Magnetic moments of CuFe2Sn2 (Pmma)

The starting structure is that of CuCo2Ge2 (Pmma), with Co replaced by Fe, and Ge replaced by Sn.

Method
VASP relaxed the atoms and the lattice in PBE, with PBE PAW potentials (Fe_pv, Cu, Sn_d), a 520 eV cutoff, Gaussian smearing of 0.1 eV and 5×6×4 k-points along the computed cell's own vectors. The spins are collinear and spin–orbit coupling is left out, so no moment has an orbital part. An atom's moment is the part within a sphere round it, so the atoms' moments needn't add up to the cell's. In a test, such moments on V to Ni lay typically 0.2 to 0.4 μB from measured ordered moments. In a test, a search of spin orders like the one below ended with antiparallel spins for three in four known antiferromagnets, and with parallel ones for seven in eight ferromagnets.

Computing times, on virtual CPUs of a shared server
Method | k-points | Work | Runs | Total CPU time
PBE (VASP) | 5×6×4 | 1 cell of 10 atoms, relaxed | 6 | 3.9 h
A total includes any relaxation, mostly from another method's geometry, and further runs for band edges, spin states, other properties or references, whose cells and meshes can differ.

The PBE formation energy is against the pure elements, each relaxed by the same method, and has no fitted corrections. In a test on known compounds, such values lay typically 0.05 eV per atom from measured enthalpies, and over 0.18 in one case of ten.

Structure
The crystal is orthorhombic (Pmma). Its 10-atom cell in extended XYZ format, in Å:
10
Lattice="5.2268 0 0 0 4.3486 0 0 0 7.2219" pbc="T T T"
Fe 3.92 2.174 1.276
Fe 1.307 2.174 5.946
Fe 0 2.174 3.611
Fe 2.613 2.174 3.611
Cu 2.613 0 0
Cu 0 0 0
Sn 3.92 0 2.696
Sn 1.307 0 4.526
Sn 3.92 2.174 5.892
Sn 1.307 2.174 1.33

Spin moments in μB, in the same order of atoms:
PBE: 2.03 2.03 2.06 2.06 −0.01 −0.01 −0.08 −0.08 −0.08 −0.08

Results
Net spin moment of the 10-atom cell: PBE gives 7.80 μB
Formation energy: PBE gives 0.046 eV/atom
Volume: PBE gives 16.41 Å³ per atom

In PBE the state given has parallel spins, and no gap or one of under 0.1 eV. Its spins started with sizes of 3 μB on Fe. The crystal was first relaxed from a start with parallel spins, and two other patterns of signs were then tried at that geometry. The first state is the one given. The nearest other had antiparallel spins that cancel, and lay 16 meV per atom of Fe above it. An order that wasn't tried may lie lower. The relaxation kept the symmetry of the atoms and their starting spins. Any distortions of under 0.02 Å were then averaged out.

As the formation energy is positive, the crystal is unstable against its elements in this method.